Relaxed structures: Ga2GeTe

The Ge and Te atoms of Ga2GeTe were arranged in different patterns on the sites that they share. All patterns used one cell of 16 atoms with 8 of these sites, and the atoms and the lattice relaxed.

Ga2GeTe (Fdd2), I-42d order, relaxed in r2SCAN (VASP):
{"group": "Fdd2", "cell": {"a": 8.433, "b": 8.436, "c": 11.934}, "sites": [["Ga", "16b", 0.0223, 0.2723, 0.625], ["Ge", "8a", 0, 0, 0.25], ["Te", "8a", 0, 0, 0.75]]}

Ga2GeTe (Fdd2), I-42d order, relaxed in PBEsol (GPAW):
{"group": "Fdd2", "cell": {"a": 8.422, "b": 8.424, "c": 11.936}, "sites": [["Ga", "16b", 0.0209, 0.271, 0.625], ["Ge", "8a", 0, 0, 0.25], ["Te", "8a", 0, 0, 0.75]]}

Ga2GeTe (Aem2), relaxed in PBEsol (GPAW):
{"group": "Aem2", "cell": {"a": 8.453, "b": 8.433, "c": 11.913}, "sites": [["Ga", "4c", 0.0224, 0.25, 0.1107], ["Ga", "4c", 0.4823, 0.25, 0.1384], ["Ga", "8d", 0.2205, 0.0214, 0.375], ["Ge", "4a", 0, 0, 0.0072], ["Ge", "4c", 0.2413, 0.25, 0.2489], ["Te", "4b", 0.5, 0, 0.4952], ["Te", "4c", 0.2419, 0.25, 0.7496]]}

Ga2GeTe (Pmn21), relaxed in PBEsol (GPAW):
{"group": "Pmn2_1", "cell": {"a": 4.22, "b": 8.479, "c": 5.948}, "sites": [["Ga", "2a", 0, 0.4011, 0.7227], ["Ga", "2a", 0, 0.8439, 0.7757], ["Ge", "2a", 0, 0.6104, 0.0128], ["Te", "2a", 0, 0.128, 0.9887]]}
